Crystal record: TaCu3Al2 (P4/mmm)

This crystal was modelled from TaIr3Al2 (P4/mmm) by replacing Ir by Cu.

How was it computed?
The geometry is from r2SCAN (our DFT code, 500 eV cutoff) under symmetry constraints. Values from PBEsol (our DFT code) follow a separate relaxation.

Computing times, on virtual CPUs of a shared AMD EPYC server
Method | k-points | One run
r2SCAN (our DFT code) | 13×13×4 | 30 s on 1 CPU
PBEsol (our DFT code) | 13×13×4 | 29 s on 1 CPU
revTPSS (VASP) | 13×13×4 | not given
HSE06 (our DFT code) | 11×11×3 | 34 s on 4 CPUs
One run is the wall time to compute the 6-atom cell from scratch, at fixed geometry with those k-points, plus any analysis of its bands, orbitals and charges, which differs between methods.

The plasma energy is the unscreened one, from the bands' slopes on the Fermi surface, which was sampled on a fine grid of its own, and not on the k-mesh. It is not the plasmon's energy, which is shifted by transitions between bands. Among metals that have been measured, Drude fits to optical data mostly come within 10% of such values for simple and noble metals. They are up to about 40% lower for transition metals and their compounds, and lower still for strongly correlated ones. The mean over directions is a root mean square, and can be far from the value in any one direction: here the values in the basal plane and along c differ by a factor of up to 1.6. Spin-orbit coupling can matter with Ta: in tests on metals with 5d elements, it lowered the plasma energy by 5% typically and 17% at most. The product ρλ of resistivity and mean free path follows from the Fermi surface alone, which was sampled on a fine grid of its own, and not on the k-mesh. It assumes one mean free path λ for all electrons, and gives neither ρ nor λ by itself. The smaller it is, the less resistivity a thin film's or wire's surfaces add. As a guide to real films it is rough: among metals that have been measured, fits to resistivity against thickness match it for some, and are larger for most, at times tenfold. The mean over directions is a harmonic one, and can be far from the value in any one direction: here the values in the basal plane and along c differ by a factor of up to 2.3. Spin-orbit coupling can matter with Ta: in tests on W and Pt, it raised ρλ by 10 to 25%.

What does the calculation predict?
Method | Formation energy (eV/atom) | Volume per atom (Å³) | Drude plasma energy (mean over directions), in eV | Resistivity times mean free path, ρλ (mean over directions), in 10⁻¹⁶ Ω m²
r2SCAN | −0.172 | 13.43 | 5.66 | 12.7
PBEsol | −0.160 | 13.33 | 5.54 | 12.1

It has no band gap in r2SCAN. It has none in HSE06 either.

What is known of its stability?
At 0 K, PBEsol in the program VASP finds no imaginary vibration at the zone centre, though the machine-learned potential SevenNet-0 finds almost no stiffness against one strain.

Where are the atoms?
The crystal is tetragonal (P4/mmm). Its primitive cell in JSON:
{"lattice_angstrom": [[2.9007, 0.0, 0.0], [0.0, 2.9007, 0.0], [0.0, 0.0, 9.5757]], "species": ["Al", "Al", "Ta", "Cu", "Cu", "Cu"], "fractional": [[0.0, 0.0, 0.3386], [0.0, 0.0, 0.6614], [0.0, 0.0, 0.0], [0.5, 0.5, 0.5], [0.5, 0.5, 0.1904], [0.5, 0.5, 0.8096]]}